Computed properties of Mg2Zn3O5 (C2)

The starting structure is that of ZnO (F-43m), with 2/5 of the Zn replaced by Mg in one ordered arrangement.

Method
We optimised the atoms and lattice with plane-wave HSE06 in our DFT code, keeping the symmetry. For comparison we relaxed it with r2SCAN (our DFT code), the machine-learned potential MACE-MPA-0+D3(BJ) and r2SCAN+D3(BJ)-ATM (our DFT code).

Computing times, on virtual CPUs of a shared AMD EPYC server
Method | k-points | One run
HSE06 (our DFT code) | 4×4×3 | 66 s on 1 CPU
r2SCAN (our DFT code) | 7×7×6 | 98 s on 1 CPU
r2SCAN+D3(BJ)-ATM (our DFT code) | 7×7×6 | 49 s on 1 CPU
SCAN+rVV10 (VASP) | 7×7×6 | not given
r2SCANh (our DFT code) | 4×4×3 | 90 s on 1 CPU
MACE-MPA-0+D3(BJ) | n/a | under 1 s on 1 CPU
One run is the wall time to compute the 10-atom cell from scratch, at fixed geometry with those k-points, plus any analysis of its bands, orbitals and charges, which differs between methods. Semilocal runs correct the energies, forces and stresses of HSE06 (our DFT code) and r2SCANh (our DFT code) for a coarse k-mesh, and a single run's time leaves them out.

The HSE06 k-mesh is coarse, which can put its gap about 0.05 eV off.

Structure
data_Mg2Zn3O5
_symmetry_space_group_name_H-M 'C2'
_symmetry_Int_Tables_number 5
_cell_length_a 10.18
_cell_length_b 4.565
_cell_length_c 7.203
_cell_angle_alpha 90
_cell_angle_beta 134.76
_cell_angle_gamma 90
loop_
_atom_site_label
_atom_site_fract_x
_atom_site_fract_y
_atom_site_fract_z
O1 0.2014 0.0503 0.5991
O2 0 0.0466 0
O3 0.4012 0.051 0.2009
Mg1 0.0994 0.8016 0.2998
Zn1 0.1998 0.3003 0.1003
Zn2 0 0.2969 0.5

Mg has 4 O at 1.96 to 1.97 Å; Zn has 4 O at 1.98 to 1.99 Å.

Stability
At 0 K, PBEsol in our DFT code finds no imaginary vibration at the zone centre.

Properties
Property | HSE06 | r2SCAN | MACE-MPA-0+D3(BJ) | r2SCAN+D3(BJ)-ATM
Band gap (eV) | 3.42 | 2.23 | n/a | 2.25
Formation energy (eV/atom) | −1.996 | −2.113 | −2.080 | −2.131
Volume per atom (Å³) | 11.88 | 11.80 | 12.01 | 11.71
Bulk modulus (GPa) | 137 | 139 | 132 | n/a
Harmonic-mean electron mass (m_e) | n/a | 0.283 | n/a | 0.285
Harmonic-mean hole mass (m_e) | n/a | 1.03 | n/a | 1.04
Shear modulus (GPa) | 47 | 45 | 42 | n/a
Debye temperature from elasticity (K) | 474 | 459 | 447 | n/a

In HSE06 the gap is direct.